Relaxed structures: Ba2ZnSb2

In Ba2ZnSb2, one Zn atom in 6 was replaced by Cd, Au or Hg. All runs used one cell of 30 atoms, in which the atoms and the lattice relaxed.

Ba2ZnSb2 (C2/c), relaxed in PBEsol (VASP):
{"group": "C2/c", "cell": {"a": 9.93, "b": 14.046, "c": 6.91, "beta": 134.08}, "sites": [["Ba", "8f", 0.2058, 0.1361, 0.2059], ["Sb", "8f", 0.2067, 0.3889, 0.2067], ["Zn", "4e", 0, 0.5, 0.25]]}

Cd substituting for Zn in Ba2ZnSb2 (C2/c), 1 in 6, relaxed in PBEsol (VASP):
{"group": "C2", "cell": {"a": 9.972, "b": 14.076, "c": 15.63, "beta": 106.9}, "sites": [["Ba", "4c", 0.0534, 0.0529, 0.1535], ["Ba", "4c", 0.0542, 0.2804, 0.6505], ["Ba", "4c", 0.112, 0.7801, 0.6805], ["Ba", "4c", 0.1135, 0.5537, 0.1852], ["Ba", "4c", 0.2169, 0.7807, 0.9858], ["Ba", "4c", 0.2209, 0.5521, 0.4858], ["Cd", "2a", 0, 0.4176, 0], ["Sb", "4c", 0.0539, 0.0272, 0.6513], ["Sb", "4c", 0.0556, 0.3032, 0.1583], ["Sb", "4c", 0.1123, 0.5272, 0.6802], ["Sb", "4c", 0.1124, 0.8056, 0.1818], ["Sb", "4c", 0.2204, 0.8053, 0.4853], ["Sb", "4c", 0.229, 0.5315, 0.9839], ["Zn", "2b", 0, 0.9163, 0.5], ["Zn", "4c", 0.1666, 0.9162, 0.3337], ["Zn", "4c", 0.1666, 0.4168, 0.8326]]}

Au substituting for Zn in Ba2ZnSb2 (C2/c), 1 in 6, relaxed in PBEsol (VASP):
{"group": "C2", "cell": {"a": 9.926, "b": 14.088, "c": 15.583, "beta": 107.03}, "sites": [["Au", "2a", 0, 0.4178, 0], ["Ba", "4c", 0.0542, 0.0542, 0.1534], ["Ba", "4c", 0.0554, 0.2794, 0.6521], ["Ba", "4c", 0.1103, 0.5523, 0.1799], ["Ba", "4c", 0.1123, 0.7792, 0.6809], ["Ba", "4c", 0.2215, 0.5523, 0.4853], ["Ba", "4c", 0.2233, 0.7824, 0.9865], ["Sb", "4c", 0.0544, 0.3053, 0.1566], ["Sb", "4c", 0.0552, 0.026, 0.652], ["Sb", "4c", 0.11, 0.8066, 0.1811], ["Sb", "4c", 0.1117, 0.5268, 0.6793], ["Sb", "4c", 0.2213, 0.8055, 0.4855], ["Sb", "4c", 0.2267, 0.5299, 0.9837], ["Zn", "2b", 0, 0.9156, 0.5], ["Zn", "4c", 0.1664, 0.9161, 0.3332], ["Zn", "4c", 0.1676, 0.4172, 0.8327]]}

Hg substituting for Zn in Ba2ZnSb2 (C2/c), 1 in 6, relaxed in PBEsol (VASP):
{"group": "C2", "cell": {"a": 9.975, "b": 14.072, "c": 15.651, "beta": 107.05}, "sites": [["Ba", "4c", 0.0524, 0.0528, 0.1542], ["Ba", "4c", 0.0551, 0.2801, 0.6501], ["Ba", "4c", 0.1111, 0.553, 0.184], ["Ba", "4c", 0.1124, 0.7798, 0.6804], ["Ba", "4c", 0.2188, 0.7822, 0.9866], ["Ba", "4c", 0.2209, 0.552, 0.4855], ["Hg", "2a", 0, 0.4181, 0], ["Sb", "4c", 0.0538, 0.3031, 0.1592], ["Sb", "4c", 0.0545, 0.027, 0.6514], ["Sb", "4c", 0.1107, 0.8053, 0.182], ["Sb", "4c", 0.1127, 0.5272, 0.6792], ["Sb", "4c", 0.2204, 0.8052, 0.4854], ["Sb", "4c", 0.2299, 0.5324, 0.9824], ["Zn", "2b", 0, 0.9161, 0.5], ["Zn", "4c", 0.166, 0.916, 0.3339], ["Zn", "4c", 0.1687, 0.4169, 0.8309]]}
